Relaxed structures: Y2MnRh2

Superlattices of Y2MnRh2 and La2MnRh2 were built with (100) interfaces. Each has n planes of Y and then n of La, and n was varied. Indices refer to the conventional cell of the ordered crystal (Immm). Each stands free: its atoms and lattice relaxed, so the two kinds of layer share one in-plane lattice. The two pure crystals are given unstrained, in the same structure.

Y2MnRh2 (Immm), spin-polarized, relaxed in PBEsol (VASP):
{"group": "Immm", "cell": {"a": 4.088, "b": 5.678, "c": 8.328}, "sites": [["Mn", "2b", 0, 0.5, 0.5], ["Rh", "4g", 0, 0.2605, 0], ["Y", "4i", 0, 0, 0.2975]]}

LaYMnRh2 (Pmmm), 1 + 1 superlattice, spin-polarized, relaxed in PBEsol (VASP):
{"group": "Pmmm", "cell": {"a": 4.132, "b": 5.764, "c": 8.482}, "sites": [["La", "2q", 0, 0, 0.2978], ["Mn", "1b", 0.5, 0, 0], ["Mn", "1g", 0, 0.5, 0.5], ["Rh", "2m", 0, 0.2601, 0], ["Rh", "2p", 0.5, 0.2487, 0.5], ["Y", "2t", 0.5, 0.5, 0.1991]]}

LaYMnRh2 (Pmmn), 2 + 2 superlattice, spin-polarized, relaxed in PBEsol (VASP):
{"group": "Pmmn", "origin": 2, "cell": {"a": 5.757, "b": 8.47, "c": 8.289}, "sites": [["La", "4e", 0.25, 0.5479, 0.1275], ["Mn", "2a", 0.25, 0.25, 0.3795], ["Mn", "2a", 0.25, 0.25, 0.8718], ["Rh", "4f", 0.0063, 0.75, 0.8697], ["Rh", "4f", 0.0065, 0.75, 0.3781], ["Y", "4e", 0.25, 0.5494, 0.6214]]}

La2MnRh2 (Immm), spin-polarized, relaxed in PBEsol (VASP):
{"group": "Immm", "cell": {"a": 4.188, "b": 5.789, "c": 8.673}, "sites": [["La", "4i", 0, 0, 0.3011], ["Mn", "2b", 0, 0.5, 0.5], ["Rh", "4g", 0, 0.2512, 0]]}
